Relaxed structures: LaCoO3

Films of LaCoO3 with (11-20) faces were cut to different thicknesses. Each has the bulk's composition, and bare surfaces. The in-plane lattice was held at the bulk's, and all atoms relaxed.

LaCoO3 (R-3c), relaxed in PBEsol:
{"group": "R-3c", "cell": {"a": 5.403, "c": 12.818}, "sites": [["Co", "6b", 0, 0, 0], ["La", "6a", 0, 0, 0.25], ["O", "18e", 0, 0.4414, 0.75]]}

The (11-20) surface of LaCoO3 (R-3c), 5.4 Å film, relaxed in PBEsol:
20
Lattice="5.29 0.0001 0 -0.2279 7.5579 0 0 0 18.086" pbc="T T F"
O 1.059 0.061 6.707
O 4.117 3.718 6.707
La -0.171 5.668 7.431
O 2.474 5.668 7.386
La -0.057 1.889 7.669
Co 2.711 3.882 7.881
Co 2.237 7.455 7.881
O 2.588 1.89 8.021
O 0.998 3.947 8.603
O 3.95 7.39 8.603
O 3.643 3.947 9.483
O 1.305 7.39 9.483
O -0.057 1.889 10.065
Co 0.066 3.882 10.205
Co 4.882 7.455 10.205
La 2.588 1.89 10.418
O -0.171 5.668 10.7
La 2.474 5.668 10.655
O 3.704 0.062 11.379
O 1.472 3.718 11.379

The (11-20) surface of LaCoO3 (R-3c), 8.1 Å film, relaxed in PBEsol:
30
Lattice="5.29 0.0001 0 -0.2279 7.5579 0 0 0 20.7874" pbc="T T F"
O 1.017 0.042 6.691
O 4.159 3.737 6.691
O 2.474 5.668 7.37
La -0.057 1.889 7.649
La -0.171 5.668 7.578
Co 2.699 3.869 7.793
Co 2.249 7.468 7.793
O 2.588 1.89 7.877
O 1.002 3.947 8.768
O 3.946 7.39 8.768
O 3.629 3.943 9.356
O 1.319 7.394 9.356
O -0.057 1.889 10.056
La 2.588 1.89 10.302
Co 0 0 10.394
Co -0.114 3.779 10.394
La 2.474 5.668 10.485
O -0.171 5.668 10.732
O 3.743 0.164 11.432
O 1.433 3.615 11.432
O 1.116 0.168 12.02
O 4.06 3.611 12.02
O 2.474 5.668 12.911
Co 2.813 0.09 12.995
Co 2.363 3.689 12.995
La -0.171 5.668 13.139
La -0.057 1.889 13.209
O 2.588 1.89 13.418
O 0.903 3.821 14.097
O 4.045 7.516 14.097

The (11-20) surface of LaCoO3 (R-3c), 10.8 Å film, relaxed in PBEsol:
40
Lattice="5.29 0.0001 0 -0.2279 7.5579 0 0 0 23.4888" pbc="T T F"
O 1.015 0.045 6.7
O 4.161 3.734 6.7
O 2.474 5.668 7.392
La -0.171 5.668 7.567
La -0.057 1.889 7.666
Co 2.705 3.856 7.81
Co 2.243 7.48 7.81
O 2.588 1.89 7.909
O 1.01 3.946 8.754
O 3.938 7.391 8.754
O 3.618 3.919 9.373
O 1.33 7.418 9.373
O -0.057 1.889 10.067
Co -0.087 3.788 10.337
Co 5.035 7.549 10.337
La 2.588 1.89 10.401
La 2.474 5.668 10.477
O -0.171 5.668 10.628
O 3.77 0.163 11.552
O 1.406 3.616 11.552
O 1.125 0.163 11.937
O 4.051 3.616 11.937
O 2.474 5.668 12.861
La -0.171 5.668 13.011
La -0.057 1.889 13.088
Co 2.558 3.788 13.152
Co 2.39 7.549 13.152
O 2.588 1.89 13.422
O 0.973 3.919 14.116
O 3.975 7.418 14.116
O 3.655 3.946 14.735
O 1.293 7.391 14.735
O -0.057 1.889 15.58
Co 0.06 3.856 15.679
Co 4.888 7.481 15.679
La 2.588 1.89 15.823
La 2.474 5.668 15.922
O -0.171 5.668 16.096
O 3.66 0.045 16.789
O 1.516 3.734 16.789
